Relaxed structures: SbVSe4

The amount of Cl in SbVSe4 was varied, by putting it in place of one Se atom (next to 3 Sb) in cells of 24 and 6 atoms. In each cell the atoms and the lattice relaxed.

Cl substituting for Se (next to 3 Sb) in SbVSe4 (P-6m2), 6.25% Cl, spin-polarized, relaxed in PBE+D3(BJ) (VASP):
{"group": "P3m1", "cell": {"a": 6.956, "c": 12.791}, "sites": [["Cl", "1a", 0, 0, 0.6525], ["Sb", "1c", "2/3", "1/3", 0.5275], ["Sb", "3d", 0.1654, 0.3309, 0.4894], ["Se", "1a", 0, 0, 0.3388], ["Se", "1c", "2/3", "1/3", 0.1218], ["Se", "1c", "2/3", "1/3", 0.8796], ["Se", "3d", 0.0193, 0.5096, 0.6511], ["Se", "3d", 0.1658, 0.3315, 0.121], ["Se", "3d", 0.1674, 0.3348, 0.8794], ["Se", "3d", 0.5064, 0.0127, 0.352], ["V", "1a", 0, 0, 0.998], ["V", "3d", 0.5001, 0.0002, 0.0011]]}

Cl substituting for Se (next to 3 Sb) in SbVSe4 (P-6m2), 25% Cl, spin-polarized, relaxed in PBE+D3(BJ) (VASP):
6
Lattice="3.4979 0 0 -1.7489 3.0293 0 0 0 12.759" pbc="T T T"
V 0 2.02 0.022
Se 1.749 1.01 1.571
Se 0 2.02 4.458
Sb 1.749 1.01 6.277
Cl 0 2.02 8.326
Se 1.749 1.01 11.243
